Relaxed structures: KTaO3

In KTaO3, one Ta atom in 8 was replaced by Li, Al or Ga. All runs used one cell of 40 atoms, in which the atoms and the lattice relaxed.

KTaO3 (Pm-3m), relaxed in GAM (VASP):
{"group": "Pm-3m", "cell": {"a": 4.025}, "sites": [["K", "1a", 0, 0, 0], ["O", "3c", 0, 0.5, 0.5], ["Ta", "1b", 0.5, 0.5, 0.5]]}

Li substituting for Ta in KTaO3 (Pm-3m), 1 in 8, spin-polarized, relaxed in r2SCAN (our DFT code):
{"group": "Pm-3m", "cell": {"a": 8.013}, "sites": [["K", "8g", 0.2443, 0.2443, 0.2443], ["Li", "1a", 0, 0, 0], ["O", "6e", 0, 0, 0.2602], ["O", "6f", 0.2496, 0.5, 0.5], ["O", "12h", 0, 0.2514, 0.5], ["Ta", "1b", 0.5, 0.5, 0.5], ["Ta", "3c", 0, 0.5, 0.5], ["Ta", "3d", 0, 0, 0.5]]}

Li substituting for Ta in KTaO3 (Pm-3m), 1 in 8, spin-polarized, relaxed in PBEsol (VASP):
{"group": "Pm-3m", "cell": {"a": 8.011}, "sites": [["K", "8g", 0.243, 0.243, 0.243], ["Li", "1a", 0, 0, 0], ["O", "6e", 0, 0, 0.2599], ["O", "6f", 0.2499, 0.5, 0.5], ["O", "12h", 0, 0.2516, 0.5], ["Ta", "1b", 0.5, 0.5, 0.5], ["Ta", "3c", 0, 0.5, 0.5], ["Ta", "3d", 0, 0, 0.5]]}

Li substituting for Ta in KTaO3 (Pm-3m), 1 in 8, spin-polarized, relaxed in GAM (VASP):
{"group": "Pm-3m", "cell": {"a": 8.103}, "sites": [["K", "8g", 0.243, 0.243, 0.243], ["Li", "1a", 0, 0, 0], ["O", "6e", 0, 0, 0.2633], ["O", "6f", 0.2499, 0.5, 0.5], ["O", "12h", 0, 0.2523, 0.5], ["Ta", "1b", 0.5, 0.5, 0.5], ["Ta", "3c", 0, 0.5, 0.5], ["Ta", "3d", 0, 0, 0.5]]}

Al substituting for Ta in KTaO3 (Pm-3m), 1 in 8, spin-polarized, relaxed in r2SCAN (our DFT code):
{"group": "Pm-3m", "cell": {"a": 7.953}, "sites": [["Al", "1a", 0, 0, 0], ["K", "8g", 0.2468, 0.2468, 0.2468], ["O", "6e", 0, 0, 0.2484], ["O", "6f", 0.2497, 0.5, 0.5], ["O", "12h", 0, 0.2503, 0.5], ["Ta", "1b", 0.5, 0.5, 0.5], ["Ta", "3c", 0, 0.5, 0.5], ["Ta", "3d", 0, 0, 0.5]]}

Al substituting for Ta in KTaO3 (Pm-3m), 1 in 8, spin-polarized, relaxed in PBEsol (VASP) (doubtful):
{"group": "Pm-3m", "cell": {"a": 7.953}, "sites": [["Al", "1a", 0, 0, 0], ["K", "8g", 0.2467, 0.2467, 0.2467], ["O", "6e", 0, 0, 0.2486], ["O", "6f", 0.2497, 0.5, 0.5], ["O", "12h", 0, 0.2504, 0.5], ["Ta", "1b", 0.5, 0.5, 0.5], ["Ta", "3c", 0, 0.5, 0.5], ["Ta", "3d", 0, 0, 0.5]]}

Al substituting for Ta in KTaO3 (Pm-3m), 1 in 8, spin-polarized, relaxed in GAM (VASP):
{"group": "Pm-3m", "cell": {"a": 8.028}, "sites": [["Al", "1a", 0, 0, 0], ["K", "8g", 0.2471, 0.2471, 0.2471], ["O", "6e", 0, 0, 0.2498], ["O", "6f", 0.2497, 0.5, 0.5], ["O", "12h", 0, 0.2505, 0.5], ["Ta", "1b", 0.5, 0.5, 0.5], ["Ta", "3c", 0, 0.5, 0.5], ["Ta", "3d", 0, 0, 0.5]]}

Ga substituting for Ta in KTaO3 (Pm-3m), 1 in 8, spin-polarized, relaxed in r2SCAN (our DFT code):
{"group": "Pm-3m", "cell": {"a": 7.977}, "sites": [["Ga", "1a", 0, 0, 0], ["K", "8g", 0.2469, 0.2469, 0.2469], ["O", "6e", 0, 0, 0.2532], ["O", "6f", 0.2498, 0.5, 0.5], ["O", "12h", 0, 0.2508, 0.5], ["Ta", "1b", 0.5, 0.5, 0.5], ["Ta", "3c", 0, 0.5, 0.5], ["Ta", "3d", 0, 0, 0.5]]}

Ga substituting for Ta in KTaO3 (Pm-3m), 1 in 8, spin-polarized, relaxed in PBEsol (VASP) (doubtful):
{"group": "Pm-3m", "cell": {"a": 7.978}, "sites": [["Ga", "1a", 0, 0, 0], ["K", "8g", 0.2462, 0.2462, 0.2462], ["O", "6e", 0, 0, 0.2537], ["O", "6f", 0.25, 0.5, 0.5], ["O", "12h", 0, 0.2511, 0.5], ["Ta", "1b", 0.5, 0.5, 0.5], ["Ta", "3c", 0, 0.5, 0.5], ["Ta", "3d", 0, 0, 0.5]]}

Ga substituting for Ta in KTaO3 (Pm-3m), 1 in 8, spin-polarized, relaxed in GAM (VASP):
{"group": "Pm-3m", "cell": {"a": 8.062}, "sites": [["Ga", "1a", 0, 0, 0], ["K", "8g", 0.2468, 0.2468, 0.2468], ["O", "6e", 0, 0, 0.2565], ["O", "6f", 0.2501, 0.5, 0.5], ["O", "12h", 0, 0.2516, 0.5], ["Ta", "1b", 0.5, 0.5, 0.5], ["Ta", "3c", 0, 0.5, 0.5], ["Ta", "3d", 0, 0, 0.5]]}
